Relaxed structures: GeSiO4

In GeSiO4, a fraction x of the Ge atoms was replaced by Sn. Every composition used one cell of 12 atoms with 2 of these sites, and the atoms and the lattice relaxed.

GeSiO4 (C2221), relaxed in PBEsol (VASP):
{"group": "C222_1", "cell": {"a": 7.076, "b": 7.08, "c": 7.014}, "sites": [["Ge", "4a", 0.1863, 0, 0], ["O", "8c", 0.04, 0.1891, 0.9409], ["O", "8c", 0.1817, 0.4481, 0.7029], ["Si", "4b", 0, 0.3142, 0.75]]}

GeSiO4 (C2221), relaxed in vdW-DF2 (SIESTA):
{"group": "C222_1", "cell": {"a": 7.029, "b": 7.057, "c": 6.925}, "sites": [["Ge", "4b", 0, 0.1751, 0.75], ["O", "8c", 0.0363, 0.3097, 0.5323], ["O", "8c", 0.1996, 0.0225, 0.7982], ["Si", "4a", 0.1733, 0.5, 0.5]]}

SnGeSi2O8 (C2), relaxed in PBEsol (VASP):
{"group": "C2", "cell": {"a": 7.137, "b": 7.121, "c": 7.25, "beta": 90.0}, "sites": [["Ge", "2a", 0, 0.1809, 0], ["O", "4c", 0.0418, 0.6806, 0.7307], ["O", "4c", 0.0553, 0.3127, 0.8049], ["O", "4c", 0.1855, 0.0338, 0.0594], ["O", "4c", 0.2086, 0.9757, 0.434], ["Si", "4c", 0.18, 0.5004, 0.7617], ["Sn", "2b", 0, 0.8124, 0.5]]}

SnGeSi2O8 (C2), relaxed in vdW-DF2 (SIESTA):
{"group": "C2", "cell": {"a": 7.057, "b": 7.124, "c": 7.23, "beta": 90.27}, "sites": [["Ge", "2a", 0, 0.1708, 0], ["O", "4c", 0.0263, 0.688, 0.7447], ["O", "4c", 0.0382, 0.3051, 0.792], ["O", "4c", 0.1969, 0.0174, 0.0476], ["O", "4c", 0.2193, 0.9929, 0.4379], ["Si", "4c", 0.1667, 0.5005, 0.7643], ["Sn", "2b", 0, 0.8216, 0.5]]}

SnSiO4 (C2221), relaxed in vdW-DF2 (SIESTA):
{"group": "C222_1", "cell": {"a": 6.995, "b": 7.312, "c": 7.516}, "sites": [["O", "8c", 0.0242, 0.3106, 0.5167], ["O", "8c", 0.2169, 0.0035, 0.8104], ["Si", "4a", 0.1577, 0.5, 0.5], ["Sn", "4b", 0, 0.1755, 0.75]]}
